Relaxed structures: AgInBi

Films of AgInBi were cut with (001) or (100) faces. Each has the bulk's composition, and bare surfaces. Indices refer to the conventional cell of the ordered crystal (Immm). The in-plane lattice was held at the bulk's, and all atoms relaxed.

AgInBi (Immm), relaxed in r2SCAN+D4 (our DFT code):
{"group": "Immm", "cell": {"a": 4.195, "b": 5.949, "c": 11.814}, "sites": [["Ag", "4i", 0, 0, 0.3779], ["Bi", "4j", 0, 0.5, 0.2979], ["In", "4g", 0, 0.2427, 0]]}

AgInBi (Immm), relaxed in LDA (SIESTA):
{"group": "Immm", "cell": {"a": 4.124, "b": 5.896, "c": 11.684}, "sites": [["Ag", "4i", 0, 0, 0.3796], ["Bi", "4j", 0, 0.5, 0.2969], ["In", "4g", 0, 0.242, 0]]}

The (001) surface of AgInBi (Immm), 11.7 Å film, relaxed in r2SCAN+D4 (our DFT code):
12
Lattice="5.9495 0 0 0 4.1948 0 0 0 23.6722" pbc="T T F"
Bi 2.975 0 6.695
Ag 0 0 7.502
In 1.535 2.097 8.795
In 4.415 2.097 8.795
Ag 0 0 10.458
Bi 2.975 0 11.109
Bi 0 2.097 12.564
Ag 2.975 2.097 13.214
In 1.44 0 14.877
In 4.509 0 14.877
Ag 2.975 2.097 16.17
Bi 0 2.097 16.977

The (001) surface of AgInBi (Immm), 11.7 Å film, relaxed in LDA (SIESTA):
12
Lattice="5.8966 0 0 0 4.1234 0 0 0 23.6722" pbc="T T F"
Bi 2.948 0 6.737
Ag 0 0 7.553
In 1.52 2.062 8.858
In 4.376 2.062 8.858
Ag 0 0 10.419
Bi 2.948 0 11.173
Bi 0 2.062 12.5
Ag 2.948 2.062 13.253
In 1.428 0 14.814
In 4.469 0 14.814
Ag 2.948 2.062 16.119
Bi 0 2.062 16.935

The (100) surface of AgInBi (Immm), 8.3 Å film, relaxed in r2SCAN (our DFT code):
24
Lattice="11.8925 0 0 0 5.9558 0 0 0 19.2496" pbc="T T F"
In 5.946 1.493 6.334
In 5.946 4.463 6.334
Ag 1.424 2.978 6.458
Ag 10.468 2.978 6.458
Bi 2.839 0 6.573
Bi 9.053 0 6.573
In 0 1.399 8.33
Bi 3.616 2.978 8.314
Bi 8.277 2.978 8.314
In 0 4.557 8.33
Ag 4.522 0 8.923
Ag 7.371 0 8.923
Ag 1.425 2.978 10.327
Ag 10.468 2.978 10.327
Bi 2.331 0 10.936
Bi 9.562 0 10.936
In 5.946 1.579 10.92
In 5.946 4.377 10.92
Bi 3.107 2.978 12.676
Bi 8.786 2.978 12.676
Ag 4.522 0 12.792
Ag 7.37 0 12.792
In 0 1.485 12.916
In 0 4.471 12.916

The (100) surface of AgInBi (Immm), 8.3 Å film, relaxed in PBEsol (our DFT code):
24
Lattice="11.7365 0 0 0 5.9273 0 0 0 19.2496" pbc="T T F"
In 5.868 1.472 6.484
In 5.868 4.455 6.484
Bi 2.68 0 6.618
Bi 9.057 0 6.618
Ag 1.51 2.964 6.616
Ag 10.227 2.964 6.616
In 0 1.393 8.396
In 0 4.534 8.396
Bi 3.616 2.964 8.576
Bi 8.12 2.964 8.576
Ag 4.474 0 8.834
Ag 7.262 0 8.834
Ag 1.394 2.964 10.416
Ag 10.343 2.964 10.416
Bi 2.252 0 10.673
Bi 9.484 0 10.673
In 5.868 1.571 10.854
In 5.868 4.357 10.854
Ag 4.359 0 12.634
Ag 7.378 0 12.634
Bi 3.189 2.964 12.631
Bi 8.548 2.964 12.631
In 0 1.491 12.766
In 0 4.436 12.766

The (100) surface of AgInBi (Immm), 8.3 Å film, relaxed in r2SCAN+D4 (our DFT code):
24
Lattice="11.8132 0 0 0 5.9495 0 0 0 19.2496" pbc="T T F"
In 5.907 1.489 6.352
In 5.907 4.46 6.352
Ag 1.422 2.975 6.477
Ag 10.391 2.975 6.477
Bi 2.766 0 6.593
Bi 9.047 0 6.593
In 0 1.395 8.348
Bi 3.608 2.975 8.339
Bi 8.205 2.975 8.339
In 0 4.554 8.348
Ag 4.485 0 8.91
Ag 7.328 0 8.91
Ag 1.421 2.975 10.339
Ag 10.392 2.975 10.339
Bi 2.299 0 10.91
Bi 9.515 0 10.91
In 5.907 1.579 10.902
In 5.907 4.37 10.902
Bi 3.141 2.975 12.657
Bi 8.672 2.975 12.657
Ag 4.484 0 12.773
Ag 7.329 0 12.773
In 0 1.486 12.897
In 0 4.464 12.897

The (100) surface of AgInBi (Immm), 8.3 Å film, relaxed in LDA (SIESTA):
24
Lattice="11.6841 0 0 0 5.8966 0 0 0 19.2496" pbc="T T F"
In 5.842 1.467 6.528
In 5.842 4.429 6.528
Bi 2.622 0 6.64
Bi 9.062 0 6.64
Ag 1.532 2.948 6.677
Ag 10.152 2.948 6.677
In 0 1.382 8.403
In 0 4.515 8.403
Bi 3.656 2.948 8.635
Bi 8.028 2.948 8.635
Ag 4.46 0 8.839
Ag 7.224 0 8.839
Ag 1.382 2.948 10.411
Ag 10.303 2.948 10.411
Bi 2.186 0 10.614
Bi 9.498 0 10.614
In 5.842 1.567 10.846
In 5.842 4.33 10.846
Ag 4.31 0 12.573
Ag 7.374 0 12.573
Bi 3.22 2.948 12.609
Bi 8.464 2.948 12.609
In 0 1.481 12.722
In 0 4.416 12.722
